Relaxed structures: CsNaSe

In CsNaSe, a fraction x of the Na atoms was replaced by Li. Every composition used one cell of 12 atoms with 4 of these sites, and the atoms and the lattice relaxed.

CsNaSe (P4/nmm), relaxed in TM (VASP):
{"group": "P4/nmm", "origin": 2, "cell": {"a": 4.963, "c": 7.988}, "sites": [["Cs", "2c", 0.25, 0.25, 0.6517], ["Na", "2a", 0.25, 0.75, 0], ["Se", "2c", 0.25, 0.25, 0.1943]]}

CsNaSe (P4/nmm), relaxed in LDA (SIESTA):
{"group": "P4/nmm", "origin": 2, "cell": {"a": 4.836, "c": 7.943}, "sites": [["Cs", "2c", 0.25, 0.25, 0.6502], ["Na", "2a", 0.25, 0.75, 0], ["Se", "2c", 0.25, 0.25, 0.2002]]}

Cs4Na3LiSe4 (I-42m), relaxed in PBEsol (our DFT code):
{"group": "I-42m", "cell": {"a": 6.89, "c": 15.921}, "sites": [["Cs", "8i", 0.2497, 0.2497, 0.3266], ["Li", "2a", 0, 0, 0], ["Na", "2b", 0, 0, 0.5], ["Na", "4c", 0, 0.5, 0], ["Se", "8i", 0.2394, 0.2394, 0.0959]]}

Cs4Na3LiSe4 (I-42m), relaxed in LDA (SIESTA):
{"group": "I-42m", "cell": {"a": 6.773, "c": 15.67}, "sites": [["Cs", "8i", 0.2491, 0.2491, 0.3262], ["Li", "2a", 0, 0, 0], ["Na", "2b", 0, 0, 0.5], ["Na", "4c", 0, 0.5, 0], ["Se", "8i", 0.2402, 0.2402, 0.0966]]}

Cs2NaLiSe2 (P-4m2), relaxed in LDA (SIESTA):
{"group": "P-4m2", "cell": {"a": 4.735, "c": 7.778}, "sites": [["Cs", "2g", 0, 0.5, 0.3458], ["Li", "1a", 0, 0, 0], ["Na", "1b", 0.5, 0.5, 0], ["Se", "2g", 0, 0.5, 0.8124]]}

Cs4NaLi3Se4 (I-42m), relaxed in PBEsol (our DFT code):
{"group": "I-42m", "cell": {"a": 6.68, "c": 15.678}, "sites": [["Cs", "8i", 0.2486, 0.2486, 0.1714], ["Li", "2b", 0, 0, 0.5], ["Li", "4c", 0, 0.5, 0], ["Na", "2a", 0, 0, 0], ["Se", "8i", 0.2389, 0.2389, 0.4119]]}

Cs4NaLi3Se4 (I-42m), relaxed in LDA (SIESTA):
{"group": "I-42m", "cell": {"a": 6.59, "c": 15.374}, "sites": [["Cs", "8i", 0.2484, 0.2484, 0.1721], ["Li", "2b", 0, 0, 0.5], ["Li", "4c", 0, 0.5, 0], ["Na", "2a", 0, 0, 0], ["Se", "8i", 0.2395, 0.2395, 0.4111]]}

CsLiSe (P4/nmm), relaxed in TM (VASP):
{"group": "P4/nmm", "origin": 2, "cell": {"a": 4.632, "c": 7.838}, "sites": [["Cs", "2c", 0.25, 0.25, 0.6553], ["Li", "2a", 0.25, 0.75, 0], ["Se", "2c", 0.25, 0.25, 0.1653]]}
